Relaxed structures: La2CdS4

In La2CdS4, every La atom was replaced by Sc, Y or Bi. Each began in the structure of La2CdS4, and the atoms and the lattice relaxed within its symmetry.

Y2CdS4 (I-42d), held on the lattice of La2CdS4, relaxed in PBE (VASP):
{"group": "I-42d", "cell": {"a": 8.625, "c": 9.01}, "sites": [["Cd", "4b", 0, 0, 0.5], ["S", "16e", 0.0604, 0.7218, 0.4047], ["Y", "8d", 0.1955, 0.75, 0.125]]}
